Relaxed structures: Hf3Ti2S5Se5

Biaxial strain was applied to Hf3Ti2S5Se5 in the (010) plane. Positive strain is tensile. Indices refer to the conventional cell of the ordered crystal (Cm). The atoms and the rest of the lattice relaxed, so that the only stress is the imposed one.

Hf3Ti2S5Se5 (Cm), relaxed in rVV10 (our DFT code):
{"group": "Cm", "cell": {"a": 13.741, "b": 3.651, "c": 13.91, "beta": 92.5}, "sites": [["Hf", "2a", 0.1019, 0.5, 0.7884], ["Hf", "2a", 0.3995, 0, 0.2091], ["Hf", "2a", 0.4988, 0.5, 0.9937], ["S", "2a", 0.0788, 0.5, 0.6087], ["S", "2a", 0.2309, 0, 0.7742], ["S", "2a", 0.3246, 0.5, 0.5834], ["S", "2a", 0.4219, 0, 0.3925], ["S", "2a", 0.4723, 0.5, 0.8109], ["Se", "2a", 0.0391, 0, 0.1894], ["Se", "2a", 0.1403, 0.5, 0.9831], ["Se", "2a", 0.1659, 0, 0.418], ["Se", "2a", 0.2591, 0.5, 0.2249], ["Se", "2a", 0.3589, 0, 0.0148], ["Ti", "2a", 0.2033, 0, 0.5978], ["Ti", "2a", 0.3046, 0.5, 0.4111]]}

Hf3Ti2S5Se5 (Cm), relaxed in BEEF-vdW (VASP):
{"group": "Cm", "cell": {"a": 14.385, "b": 3.64, "c": 14.081, "beta": 90.87}, "sites": [["Hf", "2a", 0.002, 0, 0.0042], ["Hf", "2a", 0.104, 0.5, 0.2099], ["Hf", "2a", 0.3989, 0, 0.7923], ["S", "2a", 0.0837, 0.5, 0.3857], ["S", "2a", 0.2259, 0, 0.2302], ["S", "2a", 0.3166, 0.5, 0.4221], ["S", "2a", 0.4135, 0, 0.6125], ["S", "2a", 0.4809, 0.5, 0.1827], ["Se", "2a", 0.0325, 0, 0.8128], ["Se", "2a", 0.1367, 0.5, 0.0197], ["Se", "2a", 0.1698, 0, 0.579], ["Se", "2a", 0.2644, 0.5, 0.7728], ["Se", "2a", 0.3676, 0, 0.9813], ["Ti", "2a", 0.2015, 0, 0.4033], ["Ti", "2a", 0.3018, 0.5, 0.5915]]}

Hf3Ti2S5Se5 (Cm), -1% biaxial strain in the (010) plane, relaxed in r2SCAN+D3(BJ) (our DFT code):
{"group": "Cm", "cell": {"a": 13.554, "b": 3.622, "c": 13.658, "beta": 91.86}, "sites": [["Hf", "2a", 0.1022, 0.5, 0.7895], ["Hf", "2a", 0.3992, 0, 0.2086], ["Hf", "2a", 0.4996, 0.5, 0.9951], ["S", "2a", 0.0789, 0.5, 0.609], ["S", "2a", 0.2313, 0, 0.774], ["S", "2a", 0.3242, 0.5, 0.5828], ["S", "2a", 0.4212, 0, 0.3923], ["S", "2a", 0.4729, 0.5, 0.8114], ["Se", "2a", 0.0382, 0, 0.1897], ["Se", "2a", 0.1402, 0.5, 0.983], ["Se", "2a", 0.1662, 0, 0.418], ["Se", "2a", 0.2597, 0.5, 0.2245], ["Se", "2a", 0.3604, 0, 0.0149], ["Ti", "2a", 0.203, 0, 0.5978], ["Ti", "2a", 0.3029, 0.5, 0.4094]]}

Hf3Ti2S5Se5 (Cm), -1% biaxial strain in the (010) plane, relaxed in rVV10 (our DFT code):
{"group": "Cm", "cell": {"a": 13.603, "b": 3.664, "c": 13.771, "beta": 92.5}, "sites": [["Hf", "2a", 0.1014, 0.5, 0.7882], ["Hf", "2a", 0.3997, 0, 0.2092], ["Hf", "2a", 0.4982, 0.5, 0.9935], ["S", "2a", 0.0781, 0.5, 0.6074], ["S", "2a", 0.2315, 0, 0.7753], ["S", "2a", 0.3261, 0.5, 0.5847], ["S", "2a", 0.4234, 0, 0.3936], ["S", "2a", 0.4707, 0.5, 0.8096], ["Se", "2a", 0.0401, 0, 0.19], ["Se", "2a", 0.1406, 0.5, 0.9838], ["Se", "2a", 0.1654, 0, 0.4174], ["Se", "2a", 0.2584, 0.5, 0.2243], ["Se", "2a", 0.3575, 0, 0.0139], ["Ti", "2a", 0.2038, 0, 0.598], ["Ti", "2a", 0.3051, 0.5, 0.4113]]}

Hf3Ti2S5Se5 (Cm), -1% biaxial strain in the (010) plane, relaxed in BEEF-vdW (VASP):
{"group": "Cm", "cell": {"a": 14.248, "b": 3.649, "c": 13.941, "beta": 90.9}, "sites": [["Hf", "2a", 0.0019, 0, 0.0041], ["Hf", "2a", 0.104, 0.5, 0.2099], ["Hf", "2a", 0.3989, 0, 0.7922], ["S", "2a", 0.0828, 0.5, 0.3867], ["S", "2a", 0.2268, 0, 0.2294], ["S", "2a", 0.3177, 0.5, 0.4212], ["S", "2a", 0.4145, 0, 0.6115], ["S", "2a", 0.4798, 0.5, 0.1837], ["Se", "2a", 0.0336, 0, 0.8118], ["Se", "2a", 0.1376, 0.5, 0.0187], ["Se", "2a", 0.1689, 0, 0.5799], ["Se", "2a", 0.2634, 0.5, 0.7738], ["Se", "2a", 0.3664, 0, 0.9823], ["Ti", "2a", 0.2018, 0, 0.4033], ["Ti", "2a", 0.3019, 0.5, 0.5916]]}

Hf3Ti2S5Se5 (Cm), -2% biaxial strain in the (010) plane, relaxed in r2SCAN+D3(BJ) (our DFT code):
{"group": "Cm", "cell": {"a": 13.417, "b": 3.632, "c": 13.52, "beta": 91.86}, "sites": [["Hf", "2a", 0.1017, 0.5, 0.7893], ["Hf", "2a", 0.3994, 0, 0.2087], ["Hf", "2a", 0.499, 0.5, 0.9948], ["S", "2a", 0.0782, 0.5, 0.6077], ["S", "2a", 0.2319, 0, 0.7751], ["S", "2a", 0.3257, 0.5, 0.5841], ["S", "2a", 0.4228, 0, 0.3934], ["S", "2a", 0.4713, 0.5, 0.81], ["Se", "2a", 0.0392, 0, 0.1903], ["Se", "2a", 0.1405, 0.5, 0.9837], ["Se", "2a", 0.1657, 0, 0.4173], ["Se", "2a", 0.2589, 0.5, 0.2238], ["Se", "2a", 0.3588, 0, 0.0139], ["Ti", "2a", 0.2034, 0, 0.598], ["Ti", "2a", 0.3035, 0.5, 0.4097]]}

Hf3Ti2S5Se5 (Cm), -2% biaxial strain in the (010) plane, relaxed in rVV10 (our DFT code):
{"group": "Cm", "cell": {"a": 13.466, "b": 3.677, "c": 13.632, "beta": 92.5}, "sites": [["Hf", "2a", 0.101, 0.5, 0.7879], ["Hf", "2a", 0.3998, 0, 0.2093], ["Hf", "2a", 0.4976, 0.5, 0.9933], ["S", "2a", 0.0773, 0.5, 0.6062], ["S", "2a", 0.2322, 0, 0.7764], ["S", "2a", 0.3275, 0.5, 0.5859], ["S", "2a", 0.4249, 0, 0.3947], ["S", "2a", 0.4692, 0.5, 0.8083], ["Se", "2a", 0.041, 0, 0.1907], ["Se", "2a", 0.1409, 0.5, 0.9846], ["Se", "2a", 0.1649, 0, 0.4166], ["Se", "2a", 0.2577, 0.5, 0.2235], ["Se", "2a", 0.3561, 0, 0.0129], ["Ti", "2a", 0.2043, 0, 0.5981], ["Ti", "2a", 0.3056, 0.5, 0.4114]]}

Hf3Ti2S5Se5 (Cm), -2% biaxial strain in the (010) plane, relaxed in BEEF-vdW (VASP):
{"group": "Cm", "cell": {"a": 14.104, "b": 3.658, "c": 13.801, "beta": 90.9}, "sites": [["Hf", "2a", 0.0018, 0, 0.004], ["Hf", "2a", 0.1041, 0.5, 0.2099], ["Hf", "2a", 0.3988, 0, 0.7923], ["S", "2a", 0.082, 0.5, 0.3877], ["S", "2a", 0.2279, 0, 0.2284], ["S", "2a", 0.3189, 0.5, 0.4203], ["S", "2a", 0.4154, 0, 0.6105], ["S", "2a", 0.4787, 0.5, 0.1847], ["Se", "2a", 0.0346, 0, 0.8107], ["Se", "2a", 0.1385, 0.5, 0.0175], ["Se", "2a", 0.1678, 0, 0.5808], ["Se", "2a", 0.2622, 0.5, 0.7748], ["Se", "2a", 0.3652, 0, 0.9834], ["Ti", "2a", 0.2022, 0, 0.4033], ["Ti", "2a", 0.3018, 0.5, 0.5918]]}

Hf3Ti2S5Se5 (Cm), -3% biaxial strain in the (010) plane, relaxed in r2SCAN+D3(BJ) (our DFT code):
{"group": "Cm", "cell": {"a": 13.28, "b": 3.645, "c": 13.382, "beta": 91.86}, "sites": [["Hf", "2a", 0.1014, 0.5, 0.7891], ["Hf", "2a", 0.3995, 0, 0.2088], ["Hf", "2a", 0.4984, 0.5, 0.9945], ["S", "2a", 0.0774, 0.5, 0.6065], ["S", "2a", 0.2326, 0, 0.7763], ["S", "2a", 0.3271, 0.5, 0.5853], ["S", "2a", 0.4242, 0, 0.3945], ["S", "2a", 0.4698, 0.5, 0.8087], ["Se", "2a", 0.0401, 0, 0.1911], ["Se", "2a", 0.1408, 0.5, 0.9846], ["Se", "2a", 0.1652, 0, 0.4165], ["Se", "2a", 0.2582, 0.5, 0.223], ["Se", "2a", 0.3574, 0, 0.0128], ["Ti", "2a", 0.2039, 0, 0.5982], ["Ti", "2a", 0.3041, 0.5, 0.4099]]}

Hf3Ti2S5Se5 (Cm), -3% biaxial strain in the (010) plane, relaxed in rVV10 (our DFT code):
{"group": "Cm", "cell": {"a": 13.328, "b": 3.692, "c": 13.493, "beta": 92.5}, "sites": [["Hf", "2a", 0.1006, 0.5, 0.7877], ["Hf", "2a", 0.3998, 0, 0.2094], ["Hf", "2a", 0.497, 0.5, 0.9931], ["S", "2a", 0.0767, 0.5, 0.605], ["S", "2a", 0.2329, 0, 0.7776], ["S", "2a", 0.329, 0.5, 0.5871], ["S", "2a", 0.4263, 0, 0.3958], ["S", "2a", 0.4678, 0.5, 0.8069], ["Se", "2a", 0.0417, 0, 0.1914], ["Se", "2a", 0.1412, 0.5, 0.9854], ["Se", "2a", 0.1645, 0, 0.4159], ["Se", "2a", 0.257, 0.5, 0.2228], ["Se", "2a", 0.3547, 0, 0.0119], ["Ti", "2a", 0.2049, 0, 0.5984], ["Ti", "2a", 0.306, 0.5, 0.4116]]}

Hf3Ti2S5Se5 (Cm), -3% biaxial strain in the (010) plane, relaxed in BEEF-vdW (VASP):
{"group": "Cm", "cell": {"a": 13.96, "b": 3.668, "c": 13.66, "beta": 90.9}, "sites": [["Hf", "2a", 0.0015, 0, 0.0041], ["Hf", "2a", 0.1039, 0.5, 0.21], ["Hf", "2a", 0.3988, 0, 0.7922], ["S", "2a", 0.0811, 0.5, 0.3889], ["S", "2a", 0.2289, 0, 0.2273], ["S", "2a", 0.3202, 0.5, 0.4192], ["S", "2a", 0.4166, 0, 0.6093], ["S", "2a", 0.4775, 0.5, 0.186], ["Se", "2a", 0.0356, 0, 0.8097], ["Se", "2a", 0.1393, 0.5, 0.0166], ["Se", "2a", 0.167, 0, 0.5816], ["Se", "2a", 0.2612, 0.5, 0.7758], ["Se", "2a", 0.3638, 0, 0.9845], ["Ti", "2a", 0.2025, 0, 0.4032], ["Ti", "2a", 0.302, 0.5, 0.5917]]}

Hf3Ti2S5Se5 (Cm), -3% biaxial strain in the (010) plane, other dimensions held, relaxed in r2SCAN+D3(BJ) (our DFT code):
{"group": "Cm", "cell": {"a": 13.28, "b": 3.613, "c": 13.382, "beta": 91.86}, "sites": [["Hf", "2a", 0.1014, 0.5, 0.7891], ["Hf", "2a", 0.3994, 0, 0.2088], ["Hf", "2a", 0.4984, 0.5, 0.9945], ["S", "2a", 0.0769, 0.5, 0.6066], ["S", "2a", 0.2332, 0, 0.7763], ["S", "2a", 0.3276, 0.5, 0.5853], ["S", "2a", 0.4247, 0, 0.3945], ["S", "2a", 0.4693, 0.5, 0.8087], ["Se", "2a", 0.0406, 0, 0.191], ["Se", "2a", 0.1413, 0.5, 0.9846], ["Se", "2a", 0.1647, 0, 0.4165], ["Se", "2a", 0.2576, 0.5, 0.2231], ["Se", "2a", 0.3569, 0, 0.013], ["Ti", "2a", 0.204, 0, 0.5982], ["Ti", "2a", 0.3039, 0.5, 0.4098]]}

Hf3Ti2S5Se5 (Cm), -3% biaxial strain in the (010) plane, other dimensions held, relaxed in rVV10 (our DFT code):
{"group": "Cm", "cell": {"a": 13.328, "b": 3.651, "c": 13.493, "beta": 92.5}, "sites": [["Hf", "2a", 0.1006, 0.5, 0.7878], ["Hf", "2a", 0.3998, 0, 0.2095], ["Hf", "2a", 0.4969, 0.5, 0.9931], ["S", "2a", 0.0761, 0.5, 0.605], ["S", "2a", 0.2337, 0, 0.7776], ["S", "2a", 0.3296, 0.5, 0.5871], ["S", "2a", 0.427, 0, 0.3957], ["S", "2a", 0.4671, 0.5, 0.8069], ["Se", "2a", 0.0424, 0, 0.1912], ["Se", "2a", 0.1418, 0.5, 0.9853], ["Se", "2a", 0.1639, 0, 0.4159], ["Se", "2a", 0.2564, 0.5, 0.2227], ["Se", "2a", 0.3541, 0, 0.012], ["Ti", "2a", 0.2049, 0, 0.5985], ["Ti", "2a", 0.3057, 0.5, 0.4116]]}

Hf3Ti2S5Se5 (Cm), -3% biaxial strain in the (010) plane, other dimensions held, relaxed in BEEF-vdW (VASP):
{"group": "Cm", "cell": {"a": 13.96, "b": 3.64, "c": 13.66, "beta": 90.9}, "sites": [["Hf", "2a", 0.0015, 0, 0.0041], ["Hf", "2a", 0.1039, 0.5, 0.21], ["Hf", "2a", 0.3988, 0, 0.7921], ["S", "2a", 0.0807, 0.5, 0.3888], ["S", "2a", 0.2294, 0, 0.2273], ["S", "2a", 0.3206, 0.5, 0.4192], ["S", "2a", 0.4171, 0, 0.6094], ["S", "2a", 0.477, 0.5, 0.1859], ["Se", "2a", 0.0361, 0, 0.8098], ["Se", "2a", 0.1398, 0.5, 0.0167], ["Se", "2a", 0.1667, 0, 0.5817], ["Se", "2a", 0.2608, 0.5, 0.7758], ["Se", "2a", 0.3633, 0, 0.9844], ["Ti", "2a", 0.2025, 0, 0.4031], ["Ti", "2a", 0.3018, 0.5, 0.5917]]}
